Relaxed structures from a DFT study of Pd on Si's site in SiC (F-43m)

They can include metastable forms and reference structures, such as a clean host or a free molecule. Learned potentials proposed many of the starting structures, and made any amorphous part.

A periodic cell (C72PdSi71, charge -1, atomic moments summing to 1.9 μB), relaxed in r2SCAN:
144
Lattice="-8.7134 -6.535 6.535 -8.7134 -6.535 -6.535 8.7134 -6.535 6.535" pbc="T T T"
Si -6.527 -6.53 -4.347
C -7.625 -7.624 -3.265
C -5.426 -5.444 -3.247
Si -10.892 -8.717 -2.176
Si -6.539 -8.71 -2.18
Si -8.714 -6.536 -2.182
Si -4.35 -6.532 -2.171
C -11.983 -9.804 -1.087
C -7.623 -9.806 -1.088
C -3.288 -9.781 -1.093
C -9.799 -7.627 -1.089
C -5.452 -7.617 -1.089
C -3.262 -5.446 -1.084
Si -10.895 -10.893 0.001
Si -6.532 -10.893 -0.001
Si -2.189 -10.881 -0.007
Si -8.714 -8.717 0.001
Si -4.364 -8.704 -0.004
Si -0.001 -8.717 -0.001
Si -6.542 -6.535 -0.001
Si -2.172 -6.534 -0.001
Si -4.365 -4.365 0.002
Si 0 -4.354 -0.001
Si -2.188 -2.19 0.004
Pd -0.001 -0.001 -0.001
C -11.985 -11.981 1.09
C -7.622 -11.988 1.082
C -3.269 -11.981 1.087
C -9.804 -9.808 1.088
C -5.443 -9.803 1.086
C -1.091 -9.799 1.088
C -7.627 -7.627 1.088
C -3.262 -7.623 1.081
C 1.085 -7.624 1.092
C -5.453 -5.452 1.087
C -1.087 -5.446 1.091
C -3.288 -3.29 1.091
C 1.088 -3.271 1.089
C 1.203 -11.864 1.206
C -1.206 -1.206 1.206
Si -10.895 -13.07 2.176
Si -6.532 -13.072 2.176
Si -2.189 -13.075 2.189
Si -13.069 -10.887 2.182
Si -8.711 -10.902 2.169
Si -4.354 -10.896 2.174
Si 0.002 -10.881 2.188
Si -10.888 -8.711 2.178
Si -6.535 -8.718 2.176
Si -2.176 -8.714 2.174
Si 2.178 -8.711 2.181
Si -8.714 -6.535 2.181
Si -4.35 -6.538 2.168
Si -0.001 -6.535 2.181
Si -2.18 -4.359 2.182
Si 2.174 -4.356 2.175
Si -0.005 -2.189 2.188
C -7.625 -9.825 3.246
C -5.426 -7.626 3.244
C -11.984 -14.157 3.265
C -7.623 -14.159 3.263
C -3.288 -14.163 3.289
C -9.804 -11.984 3.264
C -5.443 -11.985 3.266
C -1.09 -11.981 3.271
C -11.977 -9.8 3.27
C -3.264 -9.806 3.263
C 1.087 -9.78 3.288
C -9.803 -7.624 3.263
C -1.092 -7.622 3.27
C 3.269 -7.621 3.268
C -3.271 -5.449 3.268
C 1.089 -5.447 3.271
C -1.088 -3.289 3.288
C 3.262 -3.264 3.264
Si -8.71 -8.724 4.344
Si -6.526 -6.539 4.344
Si -6.539 -15.25 4.359
Si -10.893 -15.247 4.352
Si -8.713 -13.071 4.353
Si -4.365 -13.074 4.365
Si -10.888 -10.892 4.358
Si -6.534 -10.895 4.352
Si -2.177 -10.895 4.356
Si 2.179 -10.887 4.357
Si -4.357 -8.719 4.351
Si 0.001 -8.704 4.365
Si 4.36 -8.71 4.359
Si -2.183 -6.536 4.358
Si 2.18 -6.533 4.357
Si -4.36 -4.359 4.36
Si -0.003 -4.366 4.366
Si 4.355 -4.352 4.351
C -7.508 -7.741 5.326
C -7.626 -16.334 5.444
C -9.8 -14.159 5.442
C -7.627 -11.982 5.443
C -3.262 -11.988 5.447
C 1.086 -11.978 5.445
C -9.803 -9.807 5.444
C -5.427 -9.825 5.443
C -1.092 -9.799 5.446
C 3.269 -9.801 5.447
C -3.273 -7.626 5.444
C 5.445 -7.624 5.444
C -5.445 -5.445 5.445
C 3.271 -5.445 5.444
C -5.452 -14.16 5.452
C 1.09 -7.618 5.451
C -1.092 -5.453 5.452
Si -6.526 -17.415 6.539
Si -4.349 -15.24 6.538
Si -6.542 -13.071 6.535
Si -2.172 -13.071 6.535
Si -4.351 -10.902 6.532
Si -0.001 -10.888 6.533
Si -6.526 -8.725 6.528
Si -2.182 -8.713 6.533
Si 2.18 -8.712 6.535
Si -4.363 -6.535 6.535
Si -0.001 -6.535 6.535
Si 4.362 -6.535 6.534
C -5.427 -16.316 7.626
C -3.262 -14.153 7.623
C -5.454 -11.982 7.617
C -1.087 -11.978 7.623
C -3.271 -9.802 7.621
C 1.089 -9.799 7.621
C -5.446 -7.624 7.623
C -1.092 -7.619 7.617
C 3.271 -7.625 7.623
Si -4.365 -13.068 8.704
Si -2.18 -10.888 8.71
Si 2.174 -10.894 8.713
Si -4.361 -8.71 8.709
Si -0.003 -8.704 8.703
Si 4.355 -8.718 8.717
C -3.288 -11.979 9.78
C 1.088 -11.98 9.798
C -1.089 -9.781 9.78
C 3.263 -9.806 9.804
Si -2.188 -13.065 10.879
Si -0.005 -10.882 10.881
C -1.205 -11.865 11.863

A periodic cell (C72PdSi71, charge +1, atomic moments summing to 0.7 μB), relaxed in r2SCAN:
144
Lattice="-8.7134 -6.535 6.535 -8.7134 -6.535 -6.535 8.7134 -6.535 6.535" pbc="T T T"
C -9.938 -7.692 -5.356
Si -8.707 -8.726 -4.343
Si -6.5 -6.564 -4.339
C -7.625 -7.624 -3.27
C -5.435 -5.444 -3.261
Si -10.894 -8.707 -2.175
Si -6.534 -8.717 -2.174
Si -4.349 -6.543 -2.172
C -11.976 -9.8 -1.091
C -7.625 -9.802 -1.089
C -3.282 -9.793 -1.091
C -9.801 -7.623 -1.091
C -5.45 -7.623 -1.089
C -3.265 -5.446 -1.09
Si -10.889 -10.892 -0.001
Si -6.539 -10.891 0.001
Si -2.218 -10.874 0.027
Si -8.714 -8.713 0
Si -4.364 -8.705 0.006
Si 0 -8.713 0
Si -6.54 -6.535 -0.001
Si -2.173 -6.535 -0.003
Si -4.367 -4.365 -0.007
Si 0 -4.356 0
Si -2.22 -2.199 -0.018
C -11.976 -11.982 1.09
C -7.626 -11.982 1.088
C -3.292 -11.977 1.097
C 1.192 -11.912 1.15
C -9.802 -9.803 1.088
C -5.451 -9.8 1.089
C -1.094 -9.804 1.088
C -7.626 -7.624 1.09
C -3.261 -7.622 1.083
C 1.085 -7.627 1.089
C -5.449 -5.448 1.085
C -1.087 -5.443 1.087
C -3.286 -3.281 1.092
C 1.09 -3.262 1.087
Si -4.366 -15.246 2.18
Si -10.888 -13.072 2.179
Si -6.538 -13.069 2.178
Si -2.227 -13.05 2.208
Si -13.063 -10.894 2.175
Si -8.716 -10.897 2.174
Si -4.372 -10.885 2.186
Si -0.021 -10.883 2.189
Si -10.893 -8.718 2.173
Si -6.533 -8.708 2.174
Si -2.181 -8.707 2.181
Si 2.175 -8.713 2.173
Si -8.712 -6.535 2.176
Si -4.345 -6.529 2.165
Si -0.001 -6.535 2.178
Si -2.179 -4.359 2.173
Si 2.178 -4.36 2.181
C -5.421 -7.625 3.246
C -11.975 -14.163 3.271
C -7.624 -14.159 3.268
C -3.293 -14.161 3.288
C -9.801 -11.982 3.268
C -5.452 -11.98 3.272
C -1.096 -11.983 3.268
C -11.982 -9.803 3.267
C -7.617 -9.808 3.262
C -3.266 -9.803 3.266
C 1.09 -9.802 3.268
C -9.803 -7.625 3.269
C -1.09 -7.623 3.267
C 3.26 -7.627 3.264
C -3.261 -5.444 3.262
C 1.087 -5.446 3.267
C -1.097 -3.272 3.272
C 3.267 -3.268 3.268
Si -8.719 -8.726 4.341
Si 4.341 -8.722 4.348
Si -6.488 -6.517 4.326
Si -4.342 -4.35 4.348
Si -10.889 -15.248 4.362
Si -6.534 -15.243 4.353
Si -8.713 -13.071 4.357
Si -4.369 -13.065 4.37
Si -0.002 -13.07 4.358
Si -10.892 -10.895 4.353
Si -6.536 -10.896 4.361
Si -2.182 -10.889 4.363
Si 2.174 -10.897 4.358
Si -4.349 -8.712 4.355
Si -0.006 -8.71 4.36
Si -2.177 -6.534 4.357
Si 2.174 -6.536 4.356
Si 0.001 -4.36 4.361
Si 4.349 -4.358 4.359
C -9.909 -18.446 5.386
C -7.622 -16.34 5.446
C -9.799 -14.162 5.446
C -7.627 -11.979 5.448
C -3.265 -11.984 5.449
C 1.086 -11.982 5.443
C -9.804 -9.797 5.447
C -5.427 -9.818 5.442
C -1.09 -9.803 5.447
C 3.26 -9.806 5.442
C -7.487 -7.696 5.354
C -3.264 -7.625 5.446
C 1.087 -7.625 5.444
C 5.423 -7.631 5.441
C -5.422 -5.443 5.437
C -1.089 -5.446 5.446
C 3.262 -5.446 5.445
C -5.452 -14.158 5.451
Si -6.497 -17.409 6.506
Si -4.349 -15.241 6.529
Si -6.541 -13.071 6.537
Si -2.174 -13.071 6.535
Si -4.348 -10.901 6.542
Si -0.001 -10.892 6.535
Si -2.177 -8.714 6.537
Si 2.175 -8.714 6.533
Pd -8.715 -6.56 6.533
Si -4.343 -6.535 6.534
Si -0.001 -6.536 6.535
Si 4.342 -6.535 6.535
Si -6.495 -8.736 6.55
C -5.433 -16.329 7.626
C -3.265 -14.159 7.623
C -5.449 -11.982 7.625
C -1.086 -11.983 7.626
C -3.262 -9.807 7.627
C 1.088 -9.803 7.622
C -5.425 -7.632 7.628
C -1.088 -7.626 7.625
C 3.262 -7.624 7.624
Si -4.365 -13.078 8.706
Si -2.176 -10.898 8.711
Si 2.181 -10.888 8.707
Si -4.342 -8.722 8.721
Si 0.004 -8.71 8.71
C -3.279 -11.98 9.795
C 1.095 -11.983 9.801
C -1.092 -9.803 9.801
C 3.266 -9.803 9.803
Si -2.215 -13.099 10.873
Si 0.019 -10.883 10.88

A periodic cell (C36PdSi35, charge +2), relaxed in HSE06:
72
Lattice="0 -4.3567 8.7134 8.7134 0 4.3567 -4.3567 8.7134 0" pbc="T T T"
C -1.092 3.272 1.087
C 1.17 1.169 1.161
Si 2.21 -0.035 2.201
Si -0.033 2.204 2.203
Si -2.181 4.354 2.187
Si 0 6.52 2.17
C 1.091 -1.089 3.271
C -1.098 1.095 3.27
C 3.272 1.092 3.265
C 1.093 3.27 3.27
C -1.089 5.442 3.264
C 3.261 5.43 3.259
C 1.082 7.618 3.258
Si 2.152 6.504 4.312
Si 0.001 0.008 4.354
Si 4.355 -0.003 4.354
Si 2.178 2.176 4.356
Si 6.504 2.207 4.387
Si -0.003 4.356 4.35
Si 4.35 4.352 4.356
Si -2.167 6.535 4.353
C 3.27 -1.089 5.439
C 1.086 1.091 5.438
C 5.435 1.092 5.442
C -1.09 3.261 5.434
C 3.265 3.267 5.438
C -3.269 5.446 5.433
C 1.094 5.446 5.441
C 5.446 5.435 5.443
C 3.208 7.561 5.501
Si 0.034 -2.148 6.5
Si 2.184 0.009 6.52
Si 0.001 2.179 6.528
Si 4.344 2.184 6.534
Si -2.157 4.388 6.503
Si 2.181 4.352 6.527
Si 0.007 6.543 6.52
Si 6.507 0.035 6.554
Si 4.395 6.507 6.559
C 1.093 -1.083 7.614
C 5.443 -1.095 7.621
C -1.089 1.085 7.614
C 3.266 1.087 7.617
C -3.211 3.199 7.556
C 1.088 3.266 7.612
C 5.441 3.265 7.621
C -1.08 5.447 7.61
C 3.263 5.444 7.62
Pd 0.003 -4.343 8.708
Si 2.209 -2.153 8.671
Si 6.536 -2.179 8.707
Si 0.002 -0.001 8.709
Si 4.352 0.002 8.702
Si -2.154 2.148 8.743
Si 2.169 2.169 8.696
Si 6.523 2.184 8.715
Si 0.002 4.349 8.698
Si 4.357 4.351 8.706
C 5.44 -3.266 9.789
C 3.277 -1.087 9.798
C 7.616 -1.083 9.793
C 1.089 1.082 9.795
C 5.444 1.087 9.802
C -1.084 3.262 9.796
C 3.261 3.26 9.786
Si 4.357 -2.182 10.885
Si 2.171 -0.012 10.878
Si 6.532 0.001 10.891
Si 4.312 2.143 10.858
Si 2.147 4.318 10.854
C 7.548 -3.2 11.9
C 5.439 -1.088 11.971

A periodic cell (C36PdSi35, charge +1, net moment 1 μB), relaxed in HSE06:
72
Lattice="0 -4.3567 8.7134 8.7134 0 4.3567 -4.3567 8.7134 0" pbc="T T T"
Pd -4.348 8.693 0.002
C -1.09 3.273 1.092
C 1.169 1.161 1.151
Si 2.211 -0.024 2.2
Si -0.023 2.196 2.199
Si -2.18 4.364 2.186
Si 0.004 6.528 2.178
C 1.093 -1.085 3.271
C -1.094 1.093 3.274
C 3.276 1.097 3.274
C 1.1 3.274 3.267
C -1.087 5.449 3.267
C 3.271 5.455 3.27
C 1.082 7.623 3.268
Si 0.007 4.358 4.347
Si 2.153 6.522 4.343
Si 0.006 0.01 4.358
Si 4.358 0.002 4.364
Si -2.177 2.19 4.362
Si 2.182 2.185 4.361
Si 6.507 2.201 4.39
Si 4.354 4.368 4.362
Si -2.168 6.54 4.357
C 3.273 -1.087 5.448
C 1.096 1.091 5.444
C -1.066 3.268 5.425
C 3.268 3.277 5.447
C -3.259 5.448 5.44
C 1.09 5.443 5.447
C 5.448 5.458 5.447
C 5.431 1.098 5.456
C 3.155 7.58 5.542
Si 0.032 -2.162 6.518
Si 4.368 -2.169 6.534
Si 2.186 0.008 6.532
Si 0.009 2.181 6.53
Si 4.346 2.19 6.542
Si -2.134 4.376 6.5
Si 2.179 4.358 6.536
Si 6.496 0.026 6.571
Si 4.369 6.527 6.559
C -3.144 3.21 7.524
C 1.1 -1.089 7.623
C 5.43 -1.085 7.645
C -1.071 1.078 7.621
C 3.267 1.093 7.628
C 1.092 3.268 7.624
C 5.445 3.272 7.627
C -1.072 5.449 7.616
C 3.264 5.444 7.633
Si 2.213 -2.161 8.685
Si 6.535 -2.172 8.716
Si 0.011 -0.004 8.716
Si 4.35 0.005 8.719
Si -2.144 2.162 8.723
Si 2.176 2.177 8.71
Si 0.006 4.356 8.708
Si 4.361 4.358 8.717
C 5.444 -3.261 9.803
C 3.276 -1.081 9.811
C 7.626 -1.084 9.8
C 1.093 1.088 9.804
C 5.453 1.087 9.803
C -1.077 3.265 9.802
C 3.269 3.267 9.802
Si 4.361 -2.172 10.896
Si 2.182 0.004 10.891
Si 6.541 0.002 10.896
Si 4.35 2.166 10.871
Si 2.155 4.33 10.874
C 7.549 -3.199 11.928
C 5.441 -1.077 11.984

A periodic cell (C36PdSi35, net moment 2 μB), relaxed in HSE06:
72
Lattice="0 -4.3567 8.7134 8.7134 0 4.3567 -4.3567 8.7134 0" pbc="T T T"
C 1.19 1.187 1.136
C -1.094 3.279 1.089
Si 2.195 -0.019 2.174
Si -0.015 2.192 2.174
Si -2.182 4.358 2.186
Si 0.003 6.528 2.181
C 1.087 -1.089 3.261
C -1.092 1.094 3.256
C 3.27 1.088 3.267
C 1.091 3.27 3.267
C -1.089 5.443 3.27
C 3.258 5.439 3.269
C 1.082 7.621 3.27
Si 0 0.01 4.343
Si 4.357 0.001 4.359
Si -2.179 2.18 4.357
Si 2.178 2.179 4.353
Si 6.505 2.209 4.372
Si -0.001 4.347 4.353
Si 4.345 4.365 4.363
Si -2.177 6.535 4.355
Si 2.154 6.512 4.351
C 3.269 -1.09 5.445
C 1.091 1.09 5.44
C 5.432 1.095 5.449
C -1.081 3.261 5.432
C 3.26 3.268 5.447
C 1.074 5.426 5.442
C -3.266 5.447 5.451
C 5.447 5.437 5.45
C 3.154 7.511 5.536
Si 0.009 -2.156 6.527
Si 2.186 0.009 6.529
Si 6.518 0.005 6.536
Si 0.003 2.176 6.533
Si 4.351 2.186 6.54
Si -2.161 4.36 6.528
Si 2.178 4.357 6.538
Si 0.01 6.538 6.53
Si 4.357 6.515 6.544
C 1.103 -1.081 7.616
C 5.434 -1.087 7.636
C -1.067 1.068 7.624
C 3.267 1.095 7.629
C -3.145 3.168 7.559
C 1.091 3.265 7.625
C 5.442 3.268 7.631
C -1.074 5.446 7.613
C 3.267 5.431 7.643
Pd 0.001 -4.355 8.712
Si 2.208 -2.16 8.684
Si 6.537 -2.174 8.714
Si 0.013 -0.007 8.713
Si 4.359 0.005 8.714
Si -2.152 2.148 8.728
Si 2.179 2.181 8.72
Si 0.003 4.357 8.708
Si 4.356 4.353 8.729
C 5.439 -3.264 9.798
C 3.279 -1.075 9.8
C 7.627 -1.071 9.787
C 1.094 1.085 9.804
C 5.45 1.088 9.801
C -1.074 3.258 9.799
C 3.27 3.265 9.821
Si 4.355 -2.172 10.891
Si 2.179 -0.004 10.89
Si 6.537 0 10.896
Si 4.352 2.161 10.897
Si 2.165 4.355 10.896
C 7.524 -3.14 11.914
C 5.423 -1.068 11.982

A periodic cell (C36PdSi35, charge -1, net moment 3 μB), relaxed in HSE06:
72
Lattice="0 -4.3567 8.7134 8.7134 0 4.3567 -4.3567 8.7134 0" pbc="T T T"
C -1.087 3.272 1.091
C 1.205 1.2 1.202
Si 2.191 0.001 2.185
Si 0.006 2.187 2.184
Si -2.178 4.356 2.179
Si 2.182 4.356 2.18
Si 0 6.534 2.177
C 1.093 -1.088 3.272
C -1.087 1.099 3.267
C 3.288 1.086 3.286
C 1.093 3.285 3.281
C -1.087 5.444 3.267
C 3.259 5.443 3.27
C 1.084 7.622 3.268
Si 0.001 0.011 4.346
Si 4.369 0.002 4.366
Si -2.177 2.178 4.361
Si 2.183 2.182 4.354
Si 6.527 2.19 4.357
Si 0.004 4.355 4.359
Si 4.349 4.368 4.358
Si -2.176 6.535 4.355
Si 2.172 6.531 4.36
C 3.271 -1.091 5.447
C 1.093 1.092 5.444
C -1.078 3.267 5.429
C 3.266 3.27 5.449
C -3.267 5.446 5.439
C 1.076 5.435 5.445
C 5.446 5.441 5.45
C 5.447 1.091 5.454
C 3.16 7.516 5.557
Si -0.002 -2.169 6.524
Si 4.361 -2.179 6.536
Si 2.181 0 6.532
Si 6.533 0.001 6.545
Si -0.003 2.177 6.532
Si 4.358 2.182 6.537
Si -2.176 4.353 6.526
Si 2.178 4.361 6.538
Si 4.357 6.528 6.546
C -3.16 3.155 7.514
C 1.099 -1.092 7.62
C 5.43 -1.087 7.635
C -1.072 1.07 7.625
C 3.265 1.091 7.623
C 1.087 3.265 7.621
C 5.446 3.266 7.628
C -1.09 5.444 7.614
C 3.269 5.43 7.643
Pd 0.003 -4.352 8.715
Si 2.189 -2.177 8.714
Si 6.532 -2.176 8.714
Si 0.009 -0.011 8.71
Si 4.357 0 8.715
Si -2.172 2.168 8.711
Si 2.176 2.178 8.714
Si 4.354 4.349 8.724
Si -0.012 4.357 8.703
C 5.426 -3.271 9.784
C 3.279 -1.072 9.801
C 7.626 -1.07 9.783
C 1.09 1.085 9.802
C 5.443 1.078 9.787
C -1.085 3.263 9.799
C 3.264 3.259 9.805
Si 4.356 -2.174 10.891
Si 6.533 0.002 10.89
Si 4.355 2.166 10.888
Si 2.167 4.359 10.884
C 7.509 -3.154 11.868
C 5.428 -1.07 11.984

A periodic cell (C36PdSi35, charge -2, net moment 2 μB), relaxed in HSE06:
72
Lattice="0 -4.3567 8.7134 8.7134 0 4.3567 -4.3567 8.7134 0" pbc="T T T"
C -1.09 3.266 1.091
C 1.24 1.192 1.191
Si 2.196 0.005 2.173
Si 0.019 2.166 2.162
Si -2.18 4.358 2.175
Si -0.001 6.533 2.179
C 1.093 -1.086 3.267
C -1.085 1.097 3.261
C 3.29 1.087 3.291
C 1.094 3.282 3.272
C -1.092 5.444 3.269
C 3.257 5.457 3.272
C 1.071 7.622 3.268
Si -0.002 0.006 4.343
Si 4.365 0.004 4.369
Si -2.171 2.177 4.359
Si 2.181 2.181 4.351
Si 6.521 2.181 4.352
Si 0.005 4.349 4.352
Si 4.347 4.379 4.357
Si -2.186 6.534 4.358
Si 2.163 6.543 4.366
C 3.268 -1.092 5.449
C 1.093 1.088 5.442
C -1.07 3.268 5.422
C 3.263 3.274 5.449
C -3.268 5.44 5.445
C 1.07 5.427 5.439
C 5.446 5.449 5.449
C 5.434 1.096 5.458
C 3.118 7.524 5.552
Si -0.016 -2.192 6.544
Si 2.174 -0.007 6.537
Si 6.529 0 6.533
Si -0.005 2.174 6.533
Si 4.352 2.183 6.537
Si -2.167 4.346 6.536
Si 2.175 4.364 6.535
Si 0.009 6.535 6.537
Si 4.341 6.552 6.525
C -3.112 3.156 7.517
C 1.1 -1.104 7.625
C 5.425 -1.077 7.64
C -1.063 1.058 7.629
C 3.261 1.09 7.625
C 1.09 3.261 7.62
C 5.445 3.265 7.627
C -1.076 5.444 7.611
C 3.271 5.433 7.638
Si 2.199 -2.189 8.716
Si 6.529 -2.174 8.709
Si 0.012 -0.02 8.713
Si 4.359 0.004 8.72
Si -2.163 2.177 8.706
Si 2.178 2.178 8.72
Pd -4.353 4.357 8.711
Si -0.008 4.356 8.701
Si 4.352 4.351 8.725
C 5.424 -3.27 9.777
C 3.283 -1.064 9.804
C 7.627 -1.076 9.785
C 1.091 1.083 9.805
C 5.447 1.084 9.79
C -1.071 3.26 9.802
C 3.265 3.26 9.811
Si 4.357 -2.173 10.891
Si 2.188 0.004 10.896
Si 6.536 0.002 10.893
Si 4.376 2.188 10.908
Si 2.162 4.364 10.895
C 7.47 -3.159 11.877
C 5.421 -1.059 11.987

A periodic cell (C36PdSi35, charge -4), relaxed in HSE06:
72
Lattice="0 -4.3567 8.7134 8.7134 0 4.3567 -4.3567 8.7134 0" pbc="T T T"
C -1.093 3.269 1.086
C 1.234 1.219 1.228
Si 0.013 2.151 2.148
Si 2.16 0.003 2.153
Si -2.184 4.351 2.163
Si 2.181 4.353 2.18
Si -0.005 6.537 2.173
C 1.09 -1.096 3.271
C -1.089 1.098 3.263
C 3.286 1.073 3.289
C 1.083 3.288 3.274
C -1.095 5.441 3.258
C 3.246 5.444 3.267
C 1.071 7.618 3.265
Si -0.007 0.005 4.333
Si 2.173 2.177 4.337
Si 6.549 2.157 4.337
Si 4.34 4.372 4.35
Si 4.367 -0.002 4.365
Si -0.003 4.35 4.353
Si -2.193 6.527 4.351
Si 2.186 6.554 4.372
C 3.264 -1.101 5.445
C 1.088 1.086 5.436
C -1.081 3.272 5.418
C 3.255 3.266 5.445
C -3.275 5.436 5.43
C 1.057 5.423 5.433
C 5.438 5.433 5.446
C 5.438 1.087 5.452
C 3.118 7.479 5.585
Si -0.025 -2.205 6.543
Si 2.167 -0.013 6.531
Si 6.556 -0.014 6.513
Si -0.022 2.169 6.525
Si 4.354 2.174 6.528
Si -2.211 4.335 6.55
Si 2.17 4.366 6.532
Si 0.004 6.525 6.538
Si 4.334 6.549 6.515
C -3.135 3.115 7.475
C 1.096 -1.101 7.613
C 5.419 -1.081 7.632
C -1.073 1.053 7.626
C 3.255 1.085 7.615
C 1.077 3.255 7.611
C 5.444 3.257 7.621
C -1.094 5.434 7.606
C 3.27 5.416 7.644
Pd -0.001 -4.348 8.71
Si 2.158 -2.215 8.719
Si 6.524 -2.181 8.706
Si 0.005 -0.022 8.702
Si 4.352 -0.008 8.714
Si -2.206 2.187 8.691
Si 2.172 2.175 8.711
Si 6.535 2.166 8.717
Si 4.346 4.339 8.723
Si -0.025 4.353 8.696
C 5.411 -3.283 9.769
C 3.27 -1.07 9.795
C 7.625 -1.072 9.768
C 1.085 1.079 9.797
C 5.43 1.067 9.772
C 3.255 3.248 9.798
C -1.086 3.252 9.793
Si 4.348 -2.18 10.885
Si 6.525 -0.005 10.883
Si 4.363 2.182 10.906
Si 2.181 4.367 10.902
C 7.465 -3.13 11.827
C 5.415 -1.067 11.984

A periodic cell (C36PdSi35, charge -3, net moment 1 μB), relaxed in HSE06:
72
Lattice="0 -4.3567 8.7134 8.7134 0 4.3567 -4.3567 8.7134 0" pbc="T T T"
C -1.092 3.275 1.093
C 1.242 1.223 1.194
Si 2.172 0.007 2.155
Si 0.022 2.169 2.15
Si -2.181 4.355 2.176
Si 2.186 4.351 2.182
Si -0.004 6.535 2.181
C 1.088 -1.091 3.266
C -1.082 1.098 3.252
C 3.283 1.079 3.29
C 1.087 3.285 3.279
C -1.095 5.443 3.272
C 3.247 5.443 3.271
C 1.069 7.618 3.273
Si -0.004 0.007 4.337
Si 2.179 2.181 4.347
Si 6.529 2.185 4.347
Si 4.364 0.002 4.369
Si -2.173 2.17 4.357
Si -0.004 4.346 4.36
Si 4.34 4.375 4.357
Si -2.192 6.532 4.36
Si 2.168 6.535 4.37
C 1.09 1.092 5.44
C -1.083 3.263 5.429
C 1.056 5.417 5.44
C 3.265 -1.095 5.452
C 5.438 1.093 5.456
C 3.259 3.27 5.452
C -3.273 5.441 5.453
C 5.443 5.431 5.452
C 3.119 7.476 5.553
Si 2.173 -0.001 6.536
Si 6.548 -0.016 6.513
Si -0.012 2.17 6.537
Si 4.357 2.181 6.536
Si 2.174 4.366 6.54
Si 0.007 6.526 6.54
Si 4.338 6.541 6.515
Si -0.023 -2.187 6.558
Si -2.195 4.334 6.561
C -3.126 3.117 7.526
C 1.107 -1.092 7.62
C 5.428 -1.083 7.635
C -1.061 1.052 7.635
C 3.263 1.094 7.625
C 1.087 3.259 7.622
C 5.445 3.264 7.632
C -1.084 5.44 7.616
C 3.273 5.425 7.65
Pd 0.005 -4.352 8.714
Si 2.185 -2.19 8.72
Si 6.53 -2.178 8.714
Si 0.014 -0.021 8.712
Si 4.365 0.003 8.716
Si -2.179 2.168 8.71
Si 2.178 2.179 8.726
Si 4.35 4.347 8.736
Si -0.013 4.355 8.705
C 5.421 -3.276 9.782
C 3.288 -1.061 9.798
C 7.628 -1.071 9.777
C 1.091 1.081 9.807
C 5.445 1.08 9.783
C -1.078 3.256 9.801
C 3.263 3.256 9.822
Si 4.352 -2.174 10.892
Si 6.533 0 10.893
Si 4.371 2.176 10.92
Si 2.174 4.374 10.919
C 7.467 -3.121 11.872
C 5.412 -1.057 11.988

A periodic cell (C36PdSi35, charge +2), relaxed in DD-RSH-CAM:
72
Lattice="0 -4.3567 8.7134 8.7134 0 4.3567 -4.3567 8.7134 0" pbc="T T T"
C -1.092 3.272 1.087
C 1.173 1.172 1.165
Si 2.209 -0.036 2.201
Si -0.035 2.204 2.203
Si -2.181 4.354 2.187
Si 0 6.52 2.17
C 1.092 -1.089 3.272
C -1.099 1.095 3.271
C 3.272 1.092 3.265
C 1.093 3.27 3.27
C -1.088 5.442 3.264
C 3.262 5.429 3.258
C 1.081 7.617 3.258
Si -0.003 4.356 4.35
Si 2.153 6.504 4.311
Si 0.001 0.008 4.354
Si 4.355 -0.004 4.354
Si 2.177 2.176 4.356
Si 6.504 2.206 4.388
Si 4.351 4.352 4.357
Si -2.167 6.536 4.353
C 3.271 -1.089 5.439
C 1.086 1.091 5.439
C 5.434 1.091 5.442
C -1.09 3.261 5.434
C 3.265 3.267 5.438
C -3.268 5.447 5.432
C 1.095 5.447 5.441
C 5.447 5.435 5.444
C 3.205 7.558 5.504
Si 0.035 -2.148 6.501
Si 2.184 0.009 6.52
Si 0.001 2.179 6.528
Si 4.344 2.185 6.535
Si -2.157 4.389 6.503
Si 2.182 4.353 6.526
Si 0.007 6.543 6.519
Si 6.508 0.036 6.553
Si 4.397 6.508 6.559
C 1.093 -1.082 7.614
C 5.442 -1.095 7.621
C -1.089 1.086 7.613
C 3.266 1.087 7.617
C -3.208 3.196 7.553
C 1.088 3.266 7.612
C 5.441 3.265 7.621
C -1.079 5.447 7.609
C 3.263 5.445 7.62
Pd 0.003 -4.343 8.708
Si 2.209 -2.153 8.669
Si 6.537 -2.178 8.707
Si 0.002 -0.001 8.709
Si 4.351 0.003 8.701
Si -2.154 2.148 8.744
Si 2.169 2.169 8.695
Si 6.522 2.185 8.715
Si 0.002 4.349 8.698
Si 4.357 4.352 8.706
C 5.44 -3.265 9.79
C 3.277 -1.087 9.799
C 7.616 -1.083 9.793
C 1.088 1.081 9.795
C 5.444 1.087 9.803
C -1.083 3.262 9.796
C 3.261 3.26 9.785
Si 4.357 -2.182 10.885
Si 2.171 -0.012 10.877
Si 6.532 0.001 10.892
Si 4.311 2.144 10.858
Si 2.147 4.317 10.854
C 7.545 -3.197 11.897
C 5.439 -1.088 11.971
